Relaxed structures: YIn2AlN4

Hydrostatic pressure was applied to YIn2AlN4. The atoms and the lattice relaxed at each pressure.

YIn2AlN4 (I4/mmm), at 2 GPa, relaxed in PBE:
{"group": "I4/mmm", "cell": {"a": 4.709, "c": 8.925}, "sites": [["Al", "2b", 0, 0, 0.5], ["In", "4d", 0, 0.5, 0.25], ["N", "4c", 0, 0.5, 0], ["N", "4e", 0, 0, 0.2769], ["Y", "2a", 0, 0, 0]]}

YIn2AlN4 (I4/mmm), at 4 GPa, relaxed in PBE:
{"group": "I4/mmm", "cell": {"a": 4.688, "c": 8.905}, "sites": [["Al", "2b", 0, 0, 0.5], ["In", "4d", 0, 0.5, 0.25], ["N", "4c", 0, 0.5, 0], ["N", "4e", 0, 0, 0.2768], ["Y", "2a", 0, 0, 0]]}

YIn2AlN4 (I4/mmm), at 8 GPa, relaxed in PBE:
{"group": "I4/mmm", "cell": {"a": 4.65, "c": 8.865}, "sites": [["Al", "2b", 0, 0, 0.5], ["In", "4d", 0, 0.5, 0.25], ["N", "4c", 0, 0.5, 0], ["N", "4e", 0, 0, 0.2767], ["Y", "2a", 0, 0, 0]]}
